Relaxed structures: SnSbPS6

In SnSbPS6, one Sn atom in 4 was replaced by Ga or In. All runs used one cell of 36 atoms, in which the atoms and the lattice relaxed.

SnSbPS6 (R3), relaxed in PBE+D3(BJ):
{"group": "R3", "cell": {"a": 6.219, "c": 19.739}, "sites": [["P", "3a", 0, 0, 0.3972], ["S", "9b", 0.0086, 0.373, 0.2453], ["S", "9b", 0.0294, 0.6957, 0.4217], ["Sb", "3a", 0, 0, 0.27], ["Sn", "3a", 0, 0, 0.666]]}

Ga substituting for Sn in SnSbPS6 (R3), 1 in 4, spin-polarized, relaxed in PBE+D3(BJ):
{"group": "R3", "cell": {"a": 12.369, "c": 19.539}, "sites": [["Ga", "3a", 0, 0, 0.6653], ["P", "3a", 0, 0, 0.3987], ["P", "9b", 0.0045, 0.5024, 0.3984], ["S", "9b", 0.0011, 0.6802, 0.0887], ["S", "9b", 0.0135, 0.16, 0.7532], ["S", "9b", 0.0171, 0.8489, 0.9111], ["S", "9b", 0.0191, 0.3502, 0.9117], ["S", "9b", 0.149, 0.6688, 0.9115], ["S", "9b", 0.1526, 0.4841, 0.7556], ["S", "9b", 0.1558, 0.1387, 0.5808], ["S", "9b", 0.167, 0.0126, 0.422], ["Sb", "3a", 0, 0, 0.2696], ["Sb", "9b", 0.0047, 0.5034, 0.2691], ["Sn", "9b", 0.002, 0.5005, 0.6653]]}

In substituting for Sn in SnSbPS6 (R3), 1 in 4, relaxed in PBE+D3(BJ):
{"group": "R3", "cell": {"a": 12.427, "c": 19.591}, "sites": [["In", "3a", 0, 0, 0.6652], ["P", "3a", 0, 0, 0.3983], ["P", "9b", 0.0002, 0.4982, 0.3988], ["S", "9b", 0.001, 0.1788, 0.0883], ["S", "9b", 0.0133, 0.1689, 0.7566], ["S", "9b", 0.015, 0.6679, 0.7554], ["S", "9b", 0.0187, 0.851, 0.9119], ["S", "9b", 0.02, 0.351, 0.9129], ["S", "9b", 0.1485, 0.6668, 0.9123], ["S", "9b", 0.1641, 0.1503, 0.575], ["S", "9b", 0.1669, 0.014, 0.4218], ["Sb", "3a", 0, 0, 0.2695], ["Sb", "9b", 0.0006, 0.5002, 0.2693], ["Sn", "9b", 0.001, 0.5015, 0.6653]]}
